Relaxed structures: Mo2NbCN2

Biaxial strain was applied to Mo2NbCN2 in the (001) plane. Positive strain is tensile. Indices refer to the conventional cell of the ordered crystal (Pm). On the hexagonal axes of the simpler crystal in which C and N aren't told apart, (001) is of the type {10-10}. The atoms and the rest of the lattice relaxed, so that the only stress is the imposed one.

Mo2NbCN2 (Pm), -1.2% biaxial strain in the (001) plane, relaxed in PBEsol (Quantum ESPRESSO):
{"group": "Pm", "cell": {"a": 4.997, "b": 2.819, "c": 5.216, "beta": 118.4}, "sites": [["C", "1a", 0.6159, 0, 0.0063], ["Mo", "1a", 0.0109, 0, 0.0023], ["Mo", "1b", 0.664, 0.5, 0.3263], ["N", "1a", 0.3844, 0, 0.3833], ["N", "1a", 0.9906, 0, 0.6134], ["Nb", "1b", 0.3342, 0.5, 0.6685]]}

Mo2NbCN2 (Pm), -2.4% biaxial strain in the (001) plane, relaxed in PBEsol (Quantum ESPRESSO):
{"group": "Pm", "cell": {"a": 4.937, "b": 2.785, "c": 5.26, "beta": 117.75}, "sites": [["C", "1a", 0.6141, 0, 0.0058], ["Mo", "1a", 0.0144, 0, 0.0032], ["Mo", "1b", 0.6637, 0.5, 0.324], ["N", "1a", 0.3837, 0, 0.3834], ["N", "1a", 0.9888, 0, 0.614], ["Nb", "1b", 0.3353, 0.5, 0.6695]]}

Mo2NbCN2 (Pm), -3.6% biaxial strain in the (001) plane, relaxed in PBEsol (Quantum ESPRESSO):
{"group": "Pm", "cell": {"a": 4.876, "b": 2.751, "c": 5.304, "beta": 117.16}, "sites": [["C", "1a", 0.6122, 0, 0.0055], ["Mo", "1a", 0.0174, 0, 0.0038], ["Mo", "1b", 0.6641, 0.5, 0.3225], ["N", "1a", 0.3825, 0, 0.3831], ["N", "1a", 0.9871, 0, 0.6149], ["Nb", "1b", 0.3366, 0.5, 0.6702]]}

Mo2NbCN2 (Pm), -3.6% biaxial strain in the (001) plane, other dimensions held, relaxed in PBEsol (Quantum ESPRESSO):
{"group": "Pm", "cell": {"a": 4.876, "b": 2.751, "c": 5.133, "beta": 118.16}, "sites": [["C", "1a", 0.6129, 0, 0.0058], ["Mo", "1a", 0.0124, 0, 0.0025], ["Mo", "1b", 0.6644, 0.5, 0.3256], ["N", "1a", 0.386, 0, 0.3857], ["N", "1a", 0.9889, 0, 0.6112], ["Nb", "1b", 0.3353, 0.5, 0.6692]]}
